Crystal record: TaV4WC6 (P-6)

TaV4WC6 was derived from WN (P-6m2) by replacing 66.7% of the W by V in an ordered pattern, then replacing N by C, then replacing 50% of the W by Ta in an ordered pattern.

Method
PBEsol: plane-wave DFT (GPAW), gave the structure
PET-OMat-S: machine-learned potential, relaxed for itself

Computing times, on virtual CPUs of a shared server
Method | k-points | One run
PBEsol (GPAW) | 7×7×6 | 5.2 min on 8 CPUs
PET-OMat-S | n/a | under 1 s on 1 CPU
One run is the wall time to compute the 12-atom cell from scratch, at fixed geometry with those k-points, plus any analysis of its bands, orbitals and charges, which differs between methods.

The density of states is a broadened average over interpolated bands, and can be 20% or more from the value at the Fermi level itself. The formation energy's elemental references include diamond-cubic C.

Structure
data_TaV4WC6
_symmetry_space_group_name_H-M 'P-6'
_symmetry_Int_Tables_number 174
_cell_length_a 4.967
_cell_length_b 4.967
_cell_length_c 5.45
_cell_angle_alpha 90
_cell_angle_beta 90
_cell_angle_gamma 120
loop_
_atom_site_label
_atom_site_fract_x
_atom_site_fract_y
_atom_site_fract_z
C1 0.3362 0.3275 0.2466
V1 0.3333 0.6667 0
Ta1 0.3333 0.6667 0.5
V2 0.6667 0.3333 0
V3 0.6667 0.3333 0.5
W1 0 0 0
V4 0 0 0.5

Properties
Property | Method and value
Formation energy (eV/atom) | PBEsol gives −0.140, PET-OMat-S gives −0.212
Volume per atom (Å³) | PBEsol gives 9.70, PET-OMat-S gives 9.84
Bulk modulus (GPa) | PET-OMat-S gives 314
Density of states within 0.4 eV of E_F (states/eV per atom) | PBEsol gives 0.85

It has no band gap in PBEsol, and the states at the Fermi level are mainly V d.

Stability
At 0 K, PET-OMat-S finds no imaginary vibration at the zone centre.